Computed properties of Pb3CdSn2S6 (Amm2)

Pb3CdSn2S6 was derived from Pb3CdSn2Te6 (Amm2; itself made from PbTe by substitution) by replacing Te by S.

Method
We optimised the atoms and lattice with plane-wave r2SCAN in our DFT code, keeping the symmetry. For comparison we relaxed it with the hybrid HSE06 (our DFT code) and PBEsol (our DFT code).

Computing times, on virtual CPUs of a shared AMD EPYC server
Method | k-points | One run
r2SCAN (our DFT code) | 5×5×5 | 2.2 min on 1 CPU
PBEsol (our DFT code) | 5×5×5 | 74 s on 1 CPU
rSCAN (VASP) | 5×5×5 | not given
HSE06 (our DFT code) | 5×5×5 | 97 s on 8 CPUs
One run is the wall time to compute the 12-atom cell from scratch, at fixed geometry with those k-points, plus any analysis of its bands, orbitals and charges, which differs between methods.

A machine-learned potential finds that this structure, once disturbed, distorts and gains at least 7 meV per atom. Spin-orbit coupling is left out of the properties listed below, though the crystal holds Pb. The formation energy's elemental references include the S8 molecule.

Structure
The crystal is orthorhombic (Amm2). Its primitive cell in fractional coordinates:
a, b, c = 5.871, 9.265, 9.265 Å; α, β, γ = 37°, 90°, 90°
Cd 0.5 0.3352 0.3352
Sn 0.5 0.9887 0.9887
Sn 0 0.835 0.835
S 0 0.9921 0.9921
S 0 0.6664 0.6664
S 0 0.3326 0.3326
S 0.5 0.4847 0.4847
S 0.5 0.1886 0.1886
S 0.5 0.8381 0.8381
Pb 0.5 0.6699 0.6699
Pb 0 0.1714 0.1714
Pb 0 0.4973 0.4973

Stability
At 0 K, r2SCAN finds it unstable, with imaginary vibration at the zone centre (down to 123i cm⁻¹).

Properties
Property | Method and value
Band gap (eV) | r2SCAN gives 0.23, HSE06 gives 0.46, PBEsol gives 0.00
Formation energy (eV/atom) | r2SCAN gives −0.593, HSE06 gives −0.498, PBEsol gives −0.514
Volume per atom (Å³) | r2SCAN gives 25.27, HSE06 gives 25.29, PBEsol gives 24.26
Harmonic-mean electron mass (m_e) | HSE06 gives 0.249
Harmonic-mean hole mass (m_e) | HSE06 gives 0.21
Highest TO phonon at Γ (cm⁻¹) | r2SCAN gives 246, PBEsol gives 236

The r2SCAN gap is so narrow that the bands may be crossed or inverted.